Relaxed structures from a DFT study of interstitial Zn in BN (F-43m)

They can include metastable forms and reference structures, such as a clean host or a free molecule. Learned potentials proposed many of the starting structures, and made any amorphous part.

A periodic cell (B140N140Zn, charge -2), relaxed in r2SCAN with forces of up to 0.14 eV/Å left:
281
Lattice="0 -10.829 -7.2194 10.829 7.2194 0 7.2194 0 10.829" pbc="T T T"
N 0.883 -9.94 -6.292
N 2.67 -8.131 -6.285
N 9.934 -4.515 -6.302
B 3.602 -9.044 -5.415
B 1.801 -7.227 -5.408
B 5.41 -7.223 -5.43
B 7.224 -5.404 -5.406
B 9.032 -3.613 -5.409
B 10.834 -1.817 -5.406
N 2.703 -9.939 -4.502
N 0.907 -8.129 -4.505
N 4.505 -8.126 -4.516
N 2.709 -6.317 -4.513
N 6.307 -6.312 -4.518
N 4.509 -4.507 -4.513
N 8.122 -4.503 -4.505
N 6.32 -2.698 -4.51
N 9.945 -2.726 -4.506
B 1.809 -9.031 -3.609
B 3.61 -7.221 -3.615
B 7.199 -7.214 -3.624
B 1.813 -5.415 -3.61
B 5.408 -5.407 -3.615
B 9.014 -5.406 -3.609
B 3.612 -3.599 -3.603
B 7.216 -3.596 -3.607
B 10.834 -3.617 -3.606
B 5.42 -1.787 -3.594
B 9.057 -1.829 -3.611
B 10.849 -0.013 -3.608
N 6.357 -0.922 -2.751
N 2.711 -8.125 -2.706
N 6.302 -8.12 -2.716
N 4.506 -6.315 -2.71
N 8.089 -6.305 -2.725
N 2.706 -4.513 -2.705
N 6.303 -4.502 -2.712
N 9.915 -4.502 -2.711
N 4.505 -2.699 -2.702
N 8.124 -2.704 -2.707
N 11.742 -2.711 -2.71
N 9.967 -0.929 -2.702
N 8.27 0.849 -2.699
N 11.745 0.897 -2.704
B 5.713 0.41 -2.234
B 3.61 -9.029 -1.806
B 5.405 -7.216 -1.811
B 8.971 -7.2 -1.83
B 3.608 -5.41 -1.803
B 7.195 -5.398 -1.814
B 10.805 -5.396 -1.815
B 1.801 -3.618 -1.792
B 5.401 -3.59 -1.805
B 9.011 -3.596 -1.808
B 12.635 -3.607 -1.813
B 3.608 -1.792 -1.762
B 7.201 -1.79 -1.807
B 10.845 -1.814 -1.804
B 9.081 -0.028 -1.8
B 12.641 -0.004 -1.802
B 7.406 1.815 -1.768
B 10.843 1.797 -1.794
N 4.51 -8.122 -0.904
N 8.089 -8.113 -0.916
N 2.71 -6.32 -0.898
N 6.301 -6.308 -0.908
N 9.828 -6.265 -0.945
N 4.503 -4.509 -0.9
N 8.087 -4.485 -0.912
N 11.724 -4.483 -0.934
N 2.678 -2.734 -0.888
N 6.296 -2.693 -0.905
N 9.922 -2.7 -0.905
N 13.541 -2.711 -0.903
N 0.882 -0.921 -0.887
N 8.126 -0.902 -0.905
N 11.745 -0.909 -0.896
N 9.96 0.891 -0.881
N 6.364 0.953 -0.918
N 11.734 2.696 -0.889
N 9.95 4.517 -0.886
N 4.415 -0.968 -0.83
N 8.219 2.73 -0.844
B 5.412 -9.027 -0.004
B 3.61 -7.221 0.003
B 7.201 -7.208 -0.008
B 5.404 -5.405 -0.001
B 8.974 -5.375 -0.015
B 12.601 -5.404 -0.024
B 3.598 -3.611 0.012
B 7.19 -3.584 -0.008
B 10.818 -3.598 -0.008
B 14.439 -3.622 0.001
B 1.797 -1.821 0.019
B 5.36 -1.777 -0.021
B 9.013 -1.797 -0.003
B 12.64 -1.81 0.003
B 3.597 -0.054 0.004
B 7.198 0.009 -0.024
B 10.843 -0.005 0.012
B 5.382 1.766 -0.005
B 9.06 1.808 0.032
B 12.637 1.799 0.012
B 7.257 3.638 0.027
B 10.84 3.604 0.019
B 9.041 5.42 0.014
B 10.826 7.211 0.013
N 11.571 -6.189 0.754
N 6.311 -8.121 0.896
N 4.51 -6.318 0.904
N 8.094 -6.296 0.893
N 2.703 -4.523 0.917
N 6.304 -4.503 0.9
N 9.885 -4.472 0.892
N 13.535 -4.518 0.902
N 4.497 -2.727 0.927
N 8.105 -2.691 0.898
N 11.732 -2.706 0.901
N 15.346 -2.711 0.9
N 2.673 -0.925 0.941
N 6.302 -0.897 0.895
N 9.928 -0.903 0.906
N 13.542 -0.906 0.907
N 4.501 0.863 0.927
N 8.125 0.903 0.904
N 11.742 0.895 0.918
N 6.31 2.711 0.896
N 9.952 2.703 0.934
N 8.157 4.522 0.942
N 11.729 4.5 0.925
B 7.216 -9.021 1.807
B 5.419 -7.22 1.799
B 8.989 -7.202 1.807
B 7.213 -5.402 1.792
B 10.799 -5.393 1.772
B 5.401 -3.607 1.807
B 9.009 -3.59 1.793
B 12.637 -3.62 1.801
B 16.262 -3.602 1.809
B 3.597 -1.82 1.817
B 7.202 -1.793 1.79
B 10.83 -1.804 1.805
B 14.446 -1.813 1.803
B 1.797 -0.019 1.822
B 5.4 -0.013 1.801
B 9.018 0 1.802
B 12.641 -0.004 1.816
B 7.206 1.806 1.788
B 10.839 1.801 1.824
B 14.439 1.801 1.815
B 9.034 3.613 1.822
B 12.634 3.6 1.824
B 10.831 5.408 1.82
N 6.327 -9.923 2.709
N 8.106 -8.119 2.713
N 6.331 -6.316 2.689
N 9.914 -6.315 2.698
N 4.514 -4.52 2.715
N 8.124 -4.504 2.695
N 11.735 -4.513 2.698
N 15.381 -4.483 2.713
N 6.315 -2.705 2.703
N 9.926 -2.701 2.704
N 13.543 -2.713 2.703
N 4.506 -0.917 2.716
N 8.116 -0.901 2.703
N 11.736 -0.903 2.713
N 15.353 -0.911 2.699
N 6.307 0.899 2.702
N 9.924 0.899 2.712
N 13.543 0.896 2.718
N 8.106 2.708 2.698
N 11.735 2.701 2.728
N 9.928 4.514 2.724
N 13.531 4.496 2.728
N 11.728 6.304 2.726
B 8.987 -9.043 3.641
B 10.801 -7.256 3.622
B 7.227 -7.221 3.603
B 5.446 -5.42 3.585
B 9.032 -5.414 3.598
B 12.669 -5.406 3.617
B 7.232 -3.606 3.594
B 10.836 -3.611 3.603
B 14.453 -3.605 3.614
B 5.41 -1.81 3.607
B 9.025 -1.801 3.604
B 12.645 -1.811 3.608
B 16.257 -1.808 3.608
B 3.608 -0.012 3.611
B 7.205 -0.001 3.598
B 10.83 0 3.619
B 14.462 -0.008 3.602
B 5.405 1.801 3.599
B 8.995 1.805 3.59
B 12.638 1.802 3.631
B 10.82 3.61 3.616
B 14.439 3.601 3.625
B 12.63 5.403 3.623
N 8.133 -6.317 4.504
N 11.731 -6.324 4.504
N 6.354 -4.511 4.485
N 9.932 -4.511 4.505
N 13.542 -4.484 4.537
N 4.521 -2.715 4.511
N 8.13 -2.704 4.504
N 11.734 -2.7 4.513
N 15.358 -2.711 4.51
N 6.312 -0.906 4.507
N 9.922 -0.899 4.512
N 13.554 -0.92 4.497
N 17.169 -0.911 4.503
N 4.509 0.898 4.511
N 8.097 0.901 4.498
N 11.729 0.913 4.531
N 15.409 0.89 4.46
N 9.873 2.712 4.48
N 13.539 2.691 4.533
N 11.721 4.511 4.521
N 13.538 6.307 4.517
B 7.244 -5.418 5.4
B 10.835 -5.417 5.405
B 5.462 -3.616 5.386
B 9.034 -3.607 5.409
B 12.642 -3.595 5.423
B 7.223 -1.806 5.408
B 10.835 -1.792 5.42
B 14.466 -1.813 5.416
B 5.409 -0.006 5.41
B 8.994 -0.003 5.402
B 12.685 0 5.415
B 16.286 -0.02 5.399
B 7.2 1.806 5.403
B 10.736 1.81 5.374
B 14.531 1.782 5.36
B 12.619 3.598 5.438
B 14.438 5.398 5.419
N 13.781 0.783 6.168
N 8.136 -4.512 6.311
N 6.341 -2.704 6.307
N 9.927 -2.704 6.316
N 15.429 -0.956 6.296
N 8.11 -0.907 6.31
N 11.732 -0.878 6.334
N 6.309 0.901 6.311
N 9.859 0.897 6.294
N 17.19 0.89 6.301
N 15.445 2.706 6.253
N 11.518 2.797 6.259
N 13.539 4.491 6.325
N 15.345 6.312 6.316
B 7.232 -3.613 7.219
B 9.008 -1.821 7.227
B 7.217 0.002 7.217
B 10.723 -0.034 7.237
B 14.533 -0.05 7.201
B 8.981 1.815 7.219
B 16.309 1.786 7.21
B 11.979 1.871 7.238
B 14.588 3.623 7.191
B 10.685 3.707 7.188
B 16.273 5.429 7.222
B 13.387 1.508 7.411
N 8.116 -2.72 8.125
N 6.335 -0.892 8.121
N 9.869 -0.939 8.13
N 8.101 0.902 8.122
N 9.84 2.738 8.131
N 14.003 2.656 8.059
N 17.177 2.706 8.124
N 15.413 4.552 8.124
N 11.426 0.892 8.17
Zn 12.662 3.526 8.941
B 7.223 -1.809 9.034
B 8.985 -0.024 9.045
B 16.286 3.622 9.04
B 10.672 1.763 9.119
B 14.476 5.432 9.05
N 9.822 0.858 9.981
N 11.568 2.556 10.044
N 13.675 4.627 10.042

A periodic cell (B140N140Zn, charge -1, net moment 1 μB), relaxed in r2SCAN:
281
Lattice="0 -10.829 -7.2194 10.829 7.2194 0 7.2194 0 10.829" pbc="T T T"
B 10.827 -3.613 -7.208
N 0.894 -9.935 -6.301
N 2.677 -8.122 -6.289
N 9.93 -4.513 -6.308
B 3.602 -9.024 -5.41
B 1.794 -7.219 -5.401
B 5.403 -7.211 -5.42
B 7.217 -5.405 -5.413
B 9.025 -3.607 -5.414
B 10.826 -1.806 -5.409
N 2.709 -9.933 -4.507
N 0.903 -8.127 -4.503
N 4.507 -8.12 -4.513
N 2.703 -6.312 -4.506
N 6.302 -6.31 -4.524
N 4.504 -4.501 -4.509
N 8.116 -4.502 -4.517
N 6.315 -2.698 -4.509
N 9.928 -2.702 -4.517
B 1.81 -9.03 -3.605
B 3.608 -7.217 -3.61
B 7.201 -7.211 -3.629
B 1.806 -5.413 -3.606
B 5.406 -5.406 -3.616
B 9.015 -5.403 -3.619
B 3.603 -3.602 -3.609
B 7.214 -3.601 -3.612
B 10.829 -3.601 -3.619
B 9.031 -1.808 -3.611
B 10.843 -0.011 -3.605
N 2.712 -8.123 -2.706
N 6.31 -8.119 -2.716
N 4.51 -6.313 -2.71
N 8.079 -6.307 -2.749
N 2.706 -4.509 -2.704
N 6.302 -4.5 -2.715
N 9.921 -4.475 -2.743
N 4.504 -2.7 -2.707
N 8.115 -2.695 -2.712
N 11.745 -2.715 -2.707
N 6.314 -0.898 -2.708
N 9.956 -0.927 -2.704
N 8.214 0.829 -2.701
N 11.74 0.899 -2.702
B 3.615 -9.027 -1.806
B 5.415 -7.217 -1.81
B 8.99 -7.183 -1.838
B 3.611 -5.412 -1.806
B 7.203 -5.4 -1.819
B 10.795 -5.391 -1.83
B 1.806 -3.61 -1.8
B 5.406 -3.6 -1.809
B 9.015 -3.596 -1.815
B 12.638 -3.621 -1.799
B 3.599 -1.803 -1.804
B 7.214 -1.797 -1.807
B 10.846 -1.82 -1.804
B 5.399 0.007 -1.825
B 9.072 -0.04 -1.801
B 12.642 -0.004 -1.802
B 10.843 1.798 -1.796
B 7.432 1.748 -1.746
N 9.773 -6.168 -1.054
N 4.516 -8.122 -0.906
N 8.114 -8.116 -0.907
N 2.714 -6.318 -0.902
N 6.312 -6.311 -0.911
N 4.51 -4.509 -0.904
N 8.08 -4.471 -0.914
N 11.732 -4.509 -0.902
N 2.707 -2.708 -0.897
N 6.301 -2.691 -0.907
N 9.927 -2.705 -0.907
N 13.547 -2.709 -0.903
N 0.897 -0.912 -0.888
N 4.505 -0.897 -0.901
N 8.126 -0.904 -0.902
N 11.746 -0.91 -0.901
N 6.325 0.933 -0.931
N 9.955 0.889 -0.889
N 11.742 2.704 -0.894
N 9.95 4.516 -0.884
N 8.214 2.702 -0.827
B 5.424 -9.02 -0.002
B 3.618 -7.222 -0.003
B 7.223 -7.215 -0.006
B 5.418 -5.412 -0.005
B 8.992 -5.383 -0.039
B 3.611 -3.609 0.002
B 7.203 -3.59 -0.011
B 10.826 -3.611 -0.002
B 14.46 -3.6 0.005
B 1.806 -1.809 0.012
B 5.406 -1.794 -0.004
B 9.023 -1.806 -0.001
B 12.645 -1.812 -0.001
B 3.6 -0.011 0.016
B 7.219 0.008 -0.007
B 10.846 -0.01 0.006
B 5.4 1.827 -0.003
B 9.072 1.801 0.041
B 12.643 1.801 0.005
B 7.233 3.612 0.015
B 10.846 3.607 0.017
B 9.032 5.417 0.012
B 12.646 -5.38 0.052
N 6.321 -8.121 0.901
N 4.519 -6.318 0.897
N 8.116 -6.315 0.894
N 2.715 -4.515 0.905
N 6.316 -4.506 0.895
N 9.897 -4.477 0.898
N 13.578 -4.478 0.911
N 4.513 -2.705 0.902
N 8.109 -2.692 0.899
N 11.738 -2.71 0.899
N 15.359 -2.699 0.903
N 2.708 -0.914 0.917
N 6.312 -0.89 0.894
N 9.93 -0.907 0.899
N 13.548 -0.908 0.899
N 4.508 0.904 0.904
N 8.127 0.9 0.903
N 11.746 0.895 0.906
N 6.313 2.713 0.901
N 9.957 2.704 0.929
N 8.131 4.517 0.915
N 11.741 4.508 0.914
N 11.781 -6.062 1.065
B 7.211 -9.03 1.815
B 5.423 -7.22 1.8
B 8.993 -7.243 1.83
B 3.621 -5.42 1.8
B 7.224 -5.414 1.794
B 10.802 -5.319 1.844
B 5.421 -3.608 1.797
B 9.012 -3.594 1.796
B 12.643 -3.596 1.817
B 16.252 -3.607 1.811
B 3.611 -1.81 1.812
B 7.214 -1.794 1.798
B 10.832 -1.813 1.797
B 14.451 -1.804 1.805
B 1.804 -0.008 1.815
B 5.41 0.007 1.802
B 9.024 -0.004 1.802
B 12.646 -0.011 1.8
B 7.214 1.806 1.797
B 10.846 1.798 1.817
B 9.03 3.611 1.812
B 12.643 3.604 1.813
B 10.833 5.413 1.813
N 6.314 -9.93 2.718
N 8.084 -8.125 2.744
N 6.32 -6.317 2.702
N 9.903 -6.301 2.722
N 4.528 -4.514 2.695
N 8.12 -4.506 2.697
N 15.353 -4.508 2.719
N 6.319 -2.702 2.7
N 9.921 -2.697 2.707
N 13.549 -2.701 2.71
N 4.513 -0.902 2.707
N 8.118 -0.9 2.703
N 11.737 -0.921 2.689
N 15.351 -0.904 2.705
N 6.313 0.905 2.703
N 9.925 0.894 2.697
N 13.551 0.891 2.697
N 8.109 2.708 2.692
N 11.744 2.7 2.712
N 9.927 4.516 2.708
N 13.545 4.506 2.711
N 11.735 6.313 2.712
N 11.725 -4.452 2.759
B 9.002 -9.033 3.632
B 7.208 -7.221 3.622
B 10.779 -7.209 3.647
B 5.428 -5.417 3.599
B 9.016 -5.41 3.609
B 12.636 -5.386 3.635
B 7.23 -3.608 3.594
B 10.827 -3.582 3.63
B 14.445 -3.605 3.615
B 5.417 -1.802 3.605
B 9.021 -1.802 3.605
B 12.64 -1.808 3.605
B 16.246 -1.805 3.615
B 3.61 -0.008 3.614
B 7.217 0.004 3.604
B 10.831 -0.027 3.582
B 14.45 -0.006 3.605
B 5.411 1.806 3.606
B 9.01 1.807 3.592
B 12.647 1.785 3.597
B 10.826 3.606 3.61
B 14.459 3.601 3.599
B 12.633 5.403 3.618
N 8.119 -6.315 4.518
N 11.717 -6.303 4.524
N 6.344 -4.513 4.488
N 9.919 -4.502 4.518
N 13.537 -4.494 4.528
N 4.526 -2.708 4.506
N 8.122 -2.705 4.505
N 11.729 -2.69 4.524
N 15.345 -2.706 4.515
N 6.318 -0.9 4.506
N 9.92 -0.907 4.504
N 13.545 -0.916 4.5
N 17.142 -0.903 4.521
N 11.728 0.846 4.453
N 4.513 0.9 4.509
N 8.113 0.904 4.503
N 15.357 0.895 4.505
N 9.896 2.705 4.475
N 13.579 2.694 4.477
N 11.73 4.507 4.508
N 13.541 6.303 4.521
B 10.803 1.763 5.319
B 7.232 -5.417 5.409
B 10.821 -5.403 5.419
B 5.46 -3.612 5.376
B 9.021 -3.607 5.413
B 12.631 -3.596 5.422
B 7.226 -1.802 5.408
B 10.823 -1.801 5.415
B 14.443 -1.806 5.414
B 5.418 0.002 5.41
B 9.014 -0.001 5.409
B 12.641 -0.024 5.391
B 16.25 -0.005 5.416
B 7.22 1.812 5.411
B 14.459 1.799 5.403
B 12.646 3.554 5.378
B 14.442 5.4 5.426
N 11.78 2.543 6.062
N 15.434 2.703 6.25
N 8.124 -4.511 6.319
N 6.338 -2.701 6.307
N 9.918 -2.707 6.317
N 8.116 -0.906 6.312
N 11.721 -0.91 6.311
N 15.351 -0.91 6.317
N 6.318 0.904 6.312
N 9.903 0.889 6.301
N 13.556 0.86 6.299
N 17.171 0.892 6.313
N 15.354 6.32 6.315
N 13.55 4.472 6.354
B 12.449 1.663 7.054
B 7.226 -3.61 7.219
B 9.01 -1.813 7.22
B 12.627 -1.798 7.218
B 7.216 -0.003 7.222
B 10.78 -0.032 7.213
B 14.452 -0.011 7.22
B 8.995 1.784 7.244
B 16.29 1.784 7.207
Zn 10.842 3.614 7.214
B 14.65 3.659 7.168
B 16.285 5.446 7.221
N 8.118 -2.713 8.127
N 6.335 -0.892 8.126
N 9.894 -0.924 8.124
N 11.644 0.834 8.113
N 8.089 0.874 8.127
B 12.917 2.737 8.094
N 14.203 2.699 8.13
N 17.163 2.702 8.127
N 15.43 4.575 8.126
N 9.778 2.569 8.264
B 7.226 -1.805 9.034
B 9.003 -0.015 9.037
B 16.29 3.622 9.047
B 14.456 5.425 9.03
B 10.75 1.769 9.066
B 12.449 3.776 9.169
N 9.9 0.862 9.973
N 11.644 2.72 10.001
N 13.553 4.532 9.972

A periodic cell (B140N140Zn, charge +1, net moment 1 μB), relaxed in r2SCAN:
281
Lattice="0 -10.829 -7.2194 10.829 7.2194 0 7.2194 0 10.829" pbc="T T T"
B 10.823 -3.616 -7.21
N 0.894 -9.934 -6.305
N 2.696 -8.126 -6.305
N 9.923 -4.515 -6.311
B 3.606 -9.028 -5.405
B 1.797 -7.219 -5.407
B 5.406 -7.219 -5.409
B 7.213 -5.411 -5.412
B 9.019 -3.605 -5.418
B 10.822 -1.8 -5.413
N 2.706 -9.927 -4.51
N 0.899 -8.12 -4.509
N 4.508 -8.122 -4.511
N 2.702 -6.315 -4.51
N 6.298 -6.314 -4.524
N 4.502 -4.508 -4.513
N 8.111 -4.503 -4.522
N 6.309 -2.704 -4.513
N 9.924 -2.696 -4.524
B 1.806 -9.02 -3.609
B 3.606 -7.217 -3.608
B 7.194 -7.213 -3.629
B 1.802 -5.415 -3.607
B 5.401 -5.41 -3.613
B 9.01 -5.398 -3.629
B 3.6 -3.61 -3.608
B 7.21 -3.604 -3.613
B 10.825 -3.587 -3.63
B 5.408 -1.813 -3.607
B 9.027 -1.806 -3.612
B 10.829 0 -3.607
N 8.066 -6.304 -2.759
N 9.922 -4.461 -2.757
N 2.707 -8.118 -2.708
N 6.312 -8.12 -2.711
N 4.506 -6.314 -2.709
N 2.702 -4.513 -2.706
N 6.298 -4.501 -2.716
N 4.502 -2.706 -2.707
N 8.113 -2.696 -2.714
N 11.734 -2.7 -2.712
N 6.317 -0.911 -2.703
N 9.925 -0.901 -2.706
N 8.121 0.901 -2.704
N 11.73 0.902 -2.705
B 8.96 -7.168 -1.866
B 10.801 -5.357 -1.861
B 3.612 -9.018 -1.808
B 5.41 -7.216 -1.808
B 3.606 -5.414 -1.804
B 7.189 -5.397 -1.821
B 1.802 -3.613 -1.801
B 5.402 -3.605 -1.805
B 9.011 -3.587 -1.821
B 12.64 -3.599 -1.814
B 3.601 -1.813 -1.798
B 7.215 -1.806 -1.801
B 10.831 -1.803 -1.806
B 5.413 -0.031 -1.789
B 9.03 -0.005 -1.798
B 12.634 0.001 -1.804
B 7.238 1.775 -1.775
B 10.832 1.802 -1.801
N 9.733 -6.099 -1.12
N 4.512 -8.119 -0.904
N 8.114 -8.114 -0.899
N 2.706 -6.317 -0.901
N 6.309 -6.311 -0.908
N 4.507 -4.511 -0.903
N 8.067 -4.458 -0.915
N 11.737 -4.506 -0.908
N 2.702 -2.711 -0.897
N 6.3 -2.694 -0.902
N 9.925 -2.706 -0.906
N 13.542 -2.701 -0.906
N 0.892 -0.917 -0.89
N 4.505 -0.911 -0.891
N 8.121 -0.903 -0.9
N 11.732 -0.902 -0.902
N 6.312 0.9 -0.899
N 9.927 0.9 -0.899
N 8.121 2.704 -0.898
N 11.73 2.705 -0.899
N 9.924 4.505 -0.896
B 8.96 -5.351 -0.051
B 5.418 -9.018 -0.002
B 3.61 -7.218 -0.002
B 7.209 -7.216 -0.002
B 5.411 -5.412 -0.002
B 12.707 -5.344 -0.016
B 3.608 -3.612 0.003
B 7.195 -3.587 -0.006
B 10.832 -3.606 -0.006
B 14.463 -3.586 -0.005
B 1.801 -1.815 0.01
B 5.408 -1.805 0.006
B 9.025 -1.805 0.001
B 12.636 -1.802 -0.003
B 3.602 -0.023 0.027
B 7.223 -0.008 0.01
B 10.832 -0.002 0.002
B 5.417 1.79 0.034
B 9.031 1.798 0.008
B 12.634 1.803 0.002
B 7.245 3.605 0.039
B 10.83 3.604 0.006
B 9.028 5.412 0.008
N 6.313 -8.122 0.905
N 4.511 -6.317 0.9
N 8.114 -6.32 0.895
N 2.707 -4.514 0.904
N 6.315 -4.509 0.898
N 9.93 -4.521 0.889
N 13.575 -4.48 0.9
N 4.511 -2.709 0.905
N 8.121 -2.705 0.901
N 11.733 -2.708 0.9
N 15.35 -2.698 0.902
N 2.706 -0.918 0.919
N 6.318 -0.903 0.906
N 9.927 -0.903 0.903
N 13.537 -0.903 0.901
N 4.513 0.894 0.917
N 8.124 0.899 0.906
N 11.732 0.901 0.905
N 6.322 2.703 0.916
N 9.927 2.704 0.908
N 8.132 4.511 0.919
N 11.729 4.506 0.909
N 11.916 -6.249 0.966
B 7.194 -9.038 1.82
B 5.412 -7.218 1.803
B 3.613 -5.416 1.8
B 7.216 -5.415 1.799
B 10.815 -5.404 1.828
B 5.42 -3.61 1.799
B 9.022 -3.61 1.801
B 12.64 -3.599 1.802
B 16.242 -3.609 1.808
B 3.612 -1.811 1.811
B 7.224 -1.804 1.806
B 10.828 -1.806 1.802
B 14.441 -1.801 1.802
B 1.804 -0.005 1.811
B 5.418 -0.003 1.814
B 9.027 -0.002 1.808
B 12.634 -0.002 1.801
B 7.224 1.799 1.815
B 10.831 1.802 1.808
B 9.03 3.607 1.817
B 12.636 3.607 1.806
B 10.83 5.413 1.809
B 8.963 -7.267 1.86
N 6.304 -9.934 2.718
N 6.314 -6.317 2.707
N 9.924 -6.334 2.707
N 4.524 -4.513 2.696
N 8.124 -4.515 2.701
N 11.731 -4.512 2.709
N 15.344 -4.512 2.713
N 6.323 -2.707 2.703
N 9.926 -2.71 2.704
N 13.535 -2.707 2.705
N 4.517 -0.903 2.709
N 8.125 -0.901 2.709
N 11.73 -0.905 2.705
N 15.339 -0.902 2.707
N 6.321 0.902 2.713
N 9.928 0.903 2.712
N 13.538 0.899 2.704
N 8.121 2.706 2.712
N 11.734 2.705 2.711
N 9.927 4.514 2.713
N 13.541 4.509 2.709
N 11.732 6.319 2.707
N 8.07 -8.133 2.756
B 9.007 -9.04 3.633
B 7.197 -7.223 3.628
B 10.81 -7.222 3.641
B 5.421 -5.415 3.601
B 9.016 -5.416 3.611
B 12.631 -5.396 3.64
B 7.225 -3.61 3.603
B 10.823 -3.606 3.612
B 14.435 -3.607 3.611
B 5.427 -1.802 3.603
B 9.023 -1.806 3.608
B 12.631 -1.809 3.604
B 16.235 -1.805 3.614
B 3.615 0.005 3.607
B 7.223 0.001 3.612
B 10.827 -0.007 3.605
B 14.44 -0.002 3.604
B 5.413 1.806 3.612
B 9.024 1.805 3.614
B 12.642 1.802 3.598
B 10.833 3.613 3.61
B 14.465 3.61 3.587
B 12.64 5.421 3.603
N 8.117 -6.318 4.516
N 11.723 -6.313 4.519
N 6.325 -4.513 4.504
N 9.922 -4.514 4.509
N 13.531 -4.504 4.519
N 4.53 -2.703 4.5
N 8.123 -2.709 4.509
N 11.726 -2.708 4.509
N 15.334 -2.708 4.511
N 6.324 -0.9 4.51
N 9.925 -0.903 4.513
N 13.535 -0.912 4.504
N 17.131 -0.901 4.522
N 4.514 0.905 4.51
N 8.125 0.906 4.517
N 11.733 0.897 4.512
N 15.348 0.899 4.508
N 9.931 2.719 4.524
N 13.575 2.707 4.48
N 11.738 4.516 4.509
N 13.544 6.324 4.505
B 12.707 3.623 5.344
B 7.221 -5.414 5.415
B 10.819 -5.41 5.421
B 5.435 -3.607 5.398
B 9.02 -3.611 5.414
B 12.625 -3.605 5.418
B 7.224 -1.805 5.41
B 10.821 -1.812 5.412
B 14.436 -1.811 5.413
B 5.423 0.008 5.41
B 9.018 -0.003 5.416
B 12.633 -0.033 5.395
B 16.243 -0.004 5.419
B 7.217 1.81 5.416
B 10.817 1.78 5.406
B 14.464 1.801 5.395
B 14.471 5.438 5.39
N 11.915 2.643 6.248
N 8.12 -4.513 6.318
N 6.322 -2.707 6.313
N 9.92 -2.709 6.316
N 8.118 -0.906 6.318
N 11.726 -0.913 6.314
N 15.346 -0.912 6.318
N 13.578 0.844 6.301
N 6.317 0.904 6.315
N 9.924 0.9 6.336
N 17.145 0.902 6.319
N 15.362 2.706 6.303
N 13.585 4.538 6.29
N 15.356 6.328 6.31
B 7.221 -3.611 7.219
B 9.015 -1.813 7.221
B 7.199 -0.018 7.224
B 10.811 -0.033 7.223
B 14.461 -0.034 7.224
B 12.653 1.593 7.17
B 16.255 1.802 7.22
Zn 10.489 3.638 7.194
B 14.519 3.642 7.183
B 16.256 5.422 7.214
B 8.963 1.75 7.268
B 12.265 3.219 7.609
N 8.116 -2.713 8.125
N 6.307 -0.913 8.125
N 9.914 -0.914 8.128
N 8.071 0.853 8.134
N 11.728 0.852 8.128
N 13.596 2.737 8.089
N 17.147 2.705 8.124
N 15.357 4.52 8.122
N 9.745 2.511 8.318
B 7.215 -1.814 9.029
B 9.006 -0.024 9.042
B 16.253 3.606 9.029
B 14.462 5.43 9.029
B 10.793 1.756 9.074
B 12.651 3.659 9.236
N 9.922 0.855 9.974
N 11.729 2.701 9.978
N 13.578 4.525 9.986
